Relaxed structures: TiNbVW

In TiNbVW, every Ti atom was replaced by Zr or Ta. Each began in the structure of TiNbVW, and the atoms and the lattice relaxed within its symmetry.

TiNbVW (F-43m), relaxed in PBEsol (our DFT code):
{"group": "F-43m", "cell": {"a": 6.282}, "sites": [["Nb", "4c", 0.25, 0.25, 0.25], ["Ti", "4a", 0, 0, 0], ["V", "4d", 0.25, 0.25, 0.75], ["W", "4b", 0, 0, 0.5]]}

TiNbVW (F-43m), relaxed in LDA (GPAW):
{"group": "F-43m", "cell": {"a": 6.222}, "sites": [["Nb", "4c", 0.25, 0.25, 0.25], ["Ti", "4a", 0, 0, 0], ["V", "4d", 0.25, 0.25, 0.75], ["W", "4b", 0, 0, 0.5]]}

TiNbVW (F-43m), relaxed in mBEEF (VASP):
{"group": "F-43m", "cell": {"a": 6.287}, "sites": [["Nb", "4c", 0.25, 0.25, 0.25], ["Ti", "4a", 0, 0, 0], ["V", "4d", 0.25, 0.25, 0.75], ["W", "4b", 0, 0, 0.5]]}

TiNbVW (F-43m), relaxed in r2SCAN+D3(BJ) (our DFT code):
{"group": "F-43m", "cell": {"a": 6.299}, "sites": [["Nb", "4c", 0.25, 0.25, 0.25], ["Ti", "4a", 0, 0, 0], ["V", "4d", 0.25, 0.25, 0.75], ["W", "4b", 0, 0, 0.5]]}

TiNbVW (F-43m), relaxed in HSE06 (our DFT code):
{"group": "F-43m", "cell": {"a": 6.319}, "sites": [["Nb", "4c", 0.25, 0.25, 0.25], ["Ti", "4a", 0, 0, 0], ["V", "4d", 0.25, 0.25, 0.75], ["W", "4b", 0, 0, 0.5]]}

TiNbVW (F-43m), relaxed in AM05 (SIESTA):
{"group": "F-43m", "cell": {"a": 6.291}, "sites": [["Nb", "4c", 0.25, 0.25, 0.25], ["Ti", "4a", 0, 0, 0], ["V", "4d", 0.25, 0.25, 0.75], ["W", "4b", 0, 0, 0.5]]}

ZrNbVW (F-43m), relaxed in PBEsol (our DFT code):
{"group": "F-43m", "cell": {"a": 6.435}, "sites": [["Nb", "4c", 0.25, 0.25, 0.25], ["V", "4d", 0.25, 0.25, 0.75], ["W", "4b", 0, 0, 0.5], ["Zr", "4a", 0, 0, 0]]}

ZrNbVW (F-43m), relaxed in LDA (GPAW):
{"group": "F-43m", "cell": {"a": 6.374}, "sites": [["Nb", "4c", 0.25, 0.25, 0.25], ["V", "4d", 0.25, 0.25, 0.75], ["W", "4b", 0, 0, 0.5], ["Zr", "4a", 0, 0, 0]]}

ZrNbVW (F-43m), relaxed in mBEEF (VASP):
{"group": "F-43m", "cell": {"a": 6.438}, "sites": [["Nb", "4c", 0.25, 0.25, 0.25], ["V", "4d", 0.25, 0.25, 0.75], ["W", "4b", 0, 0, 0.5], ["Zr", "4a", 0, 0, 0]]}

ZrNbVW (F-43m), relaxed in r2SCAN+D3(BJ) (our DFT code):
{"group": "F-43m", "cell": {"a": 6.455}, "sites": [["Nb", "4c", 0.25, 0.25, 0.25], ["V", "4d", 0.25, 0.25, 0.75], ["W", "4b", 0, 0, 0.5], ["Zr", "4a", 0, 0, 0]]}

ZrNbVW (F-43m), relaxed in HSE06 (our DFT code):
{"group": "F-43m", "cell": {"a": 6.47}, "sites": [["Nb", "4c", 0.25, 0.25, 0.25], ["V", "4d", 0.25, 0.25, 0.75], ["W", "4b", 0, 0, 0.5], ["Zr", "4a", 0, 0, 0]]}

ZrNbVW (F-43m), relaxed in AM05 (SIESTA):
{"group": "F-43m", "cell": {"a": 6.439}, "sites": [["Nb", "4c", 0.25, 0.25, 0.25], ["V", "4d", 0.25, 0.25, 0.75], ["W", "4b", 0, 0, 0.5], ["Zr", "4a", 0, 0, 0]]}

TaNbVW (F-43m), relaxed in PBEsol (our DFT code):
{"group": "F-43m", "cell": {"a": 6.333}, "sites": [["Nb", "4c", 0.25, 0.25, 0.25], ["Ta", "4a", 0, 0, 0], ["V", "4d", 0.25, 0.25, 0.75], ["W", "4b", 0, 0, 0.5]]}

TaNbVW (F-43m), relaxed in LDA (GPAW):
{"group": "F-43m", "cell": {"a": 6.278}, "sites": [["Nb", "4c", 0.25, 0.25, 0.25], ["Ta", "4a", 0, 0, 0], ["V", "4d", 0.25, 0.25, 0.75], ["W", "4b", 0, 0, 0.5]]}

TaNbVW (F-43m), relaxed in mBEEF (VASP):
{"group": "F-43m", "cell": {"a": 6.315}, "sites": [["Nb", "4c", 0.25, 0.25, 0.25], ["Ta", "4a", 0, 0, 0], ["V", "4d", 0.25, 0.25, 0.75], ["W", "4b", 0, 0, 0.5]]}

TaNbVW (F-43m), relaxed in r2SCAN+D3(BJ) (our DFT code):
{"group": "F-43m", "cell": {"a": 6.345}, "sites": [["Nb", "4c", 0.25, 0.25, 0.25], ["Ta", "4a", 0, 0, 0], ["V", "4d", 0.25, 0.25, 0.75], ["W", "4b", 0, 0, 0.5]]}

TaNbVW (F-43m), relaxed in HSE06 (our DFT code):
{"group": "F-43m", "cell": {"a": 6.361}, "sites": [["Nb", "4c", 0.25, 0.25, 0.25], ["Ta", "4a", 0, 0, 0], ["V", "4d", 0.25, 0.25, 0.75], ["W", "4b", 0, 0, 0.5]]}

TaNbVW (F-43m), relaxed in AM05 (SIESTA):
{"group": "F-43m", "cell": {"a": 6.333}, "sites": [["Nb", "4c", 0.25, 0.25, 0.25], ["Ta", "4a", 0, 0, 0], ["V", "4d", 0.25, 0.25, 0.75], ["W", "4b", 0, 0, 0.5]]}

ZrNbVW (F-43m), held on the lattice of TiNbVW, relaxed in r2SCAN (our DFT code):
{"group": "F-43m", "cell": {"a": 6.335}, "sites": [["Nb", "4c", 0.25, 0.25, 0.25], ["V", "4d", 0.25, 0.25, 0.75], ["W", "4b", 0, 0, 0.5], ["Zr", "4a", 0, 0, 0]]}

ZrNbVW (F-43m), held on the lattice of TiNbVW, relaxed in PBEsol (our DFT code):
{"group": "F-43m", "cell": {"a": 6.282}, "sites": [["Nb", "4c", 0.25, 0.25, 0.25], ["V", "4d", 0.25, 0.25, 0.75], ["W", "4b", 0, 0, 0.5], ["Zr", "4a", 0, 0, 0]]}

ZrNbVW (F-43m), held on the lattice of TiNbVW, relaxed in LDA (GPAW):
{"group": "F-43m", "cell": {"a": 6.222}, "sites": [["Nb", "4c", 0.25, 0.25, 0.25], ["V", "4d", 0.25, 0.25, 0.75], ["W", "4b", 0, 0, 0.5], ["Zr", "4a", 0, 0, 0]]}

ZrNbVW (F-43m), held on the lattice of TiNbVW, relaxed in mBEEF (VASP):
{"group": "F-43m", "cell": {"a": 6.287}, "sites": [["Nb", "4c", 0.25, 0.25, 0.25], ["V", "4d", 0.25, 0.25, 0.75], ["W", "4b", 0, 0, 0.5], ["Zr", "4a", 0, 0, 0]]}

ZrNbVW (F-43m), held on the lattice of TiNbVW, relaxed in r2SCAN+D3(BJ) (our DFT code):
{"group": "F-43m", "cell": {"a": 6.299}, "sites": [["Nb", "4c", 0.25, 0.25, 0.25], ["V", "4d", 0.25, 0.25, 0.75], ["W", "4b", 0, 0, 0.5], ["Zr", "4a", 0, 0, 0]]}

ZrNbVW (F-43m), held on the lattice of TiNbVW, relaxed in HSE06 (our DFT code):
{"group": "F-43m", "cell": {"a": 6.319}, "sites": [["Nb", "4c", 0.25, 0.25, 0.25], ["V", "4d", 0.25, 0.25, 0.75], ["W", "4b", 0, 0, 0.5], ["Zr", "4a", 0, 0, 0]]}

ZrNbVW (F-43m), held on the lattice of TiNbVW, relaxed in AM05 (SIESTA):
{"group": "F-43m", "cell": {"a": 6.291}, "sites": [["Nb", "4c", 0.25, 0.25, 0.25], ["V", "4d", 0.25, 0.25, 0.75], ["W", "4b", 0, 0, 0.5], ["Zr", "4a", 0, 0, 0]]}
